Relaxed structures: In3AlSb4

In In3AlSb4, a fraction x of the In atoms was replaced by Ga. Every composition used one cell of 8 atoms with 3 of these sites, and the atoms and the lattice relaxed.

In3AlSb4 (Amm2), relaxed in HISS (our DFT code):
{"group": "Amm2", "cell": {"a": 4.532, "b": 9.064, "c": 12.833}, "sites": [["Al", "2a", 0, 0, 0.4999], ["In", "2a", 0, 0, 0.0005], ["In", "4e", 0.5, 0.2489, 0.2499], ["Sb", "2b", 0.5, 0, 0.3828], ["Sb", "2b", 0.5, 0, 0.8748], ["Sb", "4d", 0, 0.2421, 0.6211]]}

In2GaAlSb4 (Amm2), relaxed in HSE06 (our DFT code):
{"group": "Amm2", "cell": {"a": 4.486, "b": 8.967, "c": 12.718}, "sites": [["Al", "2a", 0, 0, 0.5], ["Ga", "2a", 0, 0, 0], ["In", "4e", 0.5, 0.2496, 0.25], ["Sb", "2b", 0.5, 0, 0.3835], ["Sb", "2b", 0.5, 0, 0.8832], ["Sb", "4d", 0, 0.2496, 0.1167]]}

In2GaAlSb4 (Amm2), relaxed in r2SCAN+D3(BJ)-ATM (our DFT code):
{"group": "Amm2", "cell": {"a": 4.47, "b": 8.935, "c": 12.677}, "sites": [["Al", "2a", 0, 0, 0.5], ["Ga", "2a", 0, 0, 0.9999], ["In", "4e", 0.5, 0.2495, 0.25], ["Sb", "2b", 0.5, 0, 0.3838], ["Sb", "2b", 0.5, 0, 0.8835], ["Sb", "4d", 0, 0.2492, 0.1164]]}

In2GaAlSb4 (Amm2), relaxed in HISS (our DFT code):
{"group": "Amm2", "cell": {"a": 4.457, "b": 8.911, "c": 12.654}, "sites": [["Al", "2a", 0, 0, 0.4999], ["Ga", "2a", 0, 0, 0.9999], ["In", "4e", 0.5, 0.2496, 0.25], ["Sb", "2b", 0.5, 0, 0.3831], ["Sb", "2b", 0.5, 0, 0.8832], ["Sb", "4d", 0, 0.2491, 0.117]]}

Ga3AlSb4 (Amm2), relaxed in HSE06 (our DFT code):
{"group": "Amm2", "cell": {"a": 4.351, "b": 8.695, "c": 12.281}, "sites": [["Al", "2a", 0, 0, 0.4998], ["Ga", "2a", 0, 0, 0.0001], ["Ga", "4e", 0.5, 0.2498, 0.25], ["Sb", "2b", 0.5, 0, 0.3746], ["Sb", "2b", 0.5, 0, 0.8751], ["Sb", "4d", 0, 0.2497, 0.1252]]}

Ga3AlSb4 (Amm2), relaxed in r2SCAN+D3(BJ)-ATM (our DFT code):
{"group": "Amm2", "cell": {"a": 4.331, "b": 8.655, "c": 12.222}, "sites": [["Al", "2a", 0, 0, 0.4997], ["Ga", "2a", 0, 0, 0.0002], ["Ga", "4e", 0.5, 0.2498, 0.25], ["Sb", "2b", 0.5, 0, 0.3744], ["Sb", "2b", 0.5, 0, 0.8751], ["Sb", "4d", 0, 0.2494, 0.1253]]}

Ga3AlSb4 (Amm2), relaxed in r2SCAN-L (VASP):
{"group": "Amm2", "cell": {"a": 4.354, "b": 8.686, "c": 12.267}, "sites": [["Al", "2a", 0, 0, 0.5003], ["Ga", "2a", 0, 0, 0.9996], ["Ga", "4e", 0.5, 0.2492, 0.2499], ["Sb", "2b", 0.5, 0, 0.3754], ["Sb", "2b", 0.5, 0, 0.8746], ["Sb", "4d", 0, 0.2494, 0.1252]]}

Ga3AlSb4 (Amm2), relaxed in HISS (our DFT code):
{"group": "Amm2", "cell": {"a": 4.321, "b": 8.639, "c": 12.219}, "sites": [["Al", "2a", 0, 0, 0.4997], ["Ga", "2a", 0, 0, 0.0002], ["Ga", "4e", 0.5, 0.2499, 0.25], ["Sb", "2b", 0.5, 0, 0.3741], ["Sb", "2b", 0.5, 0, 0.8751], ["Sb", "4d", 0, 0.2492, 0.1254]]}
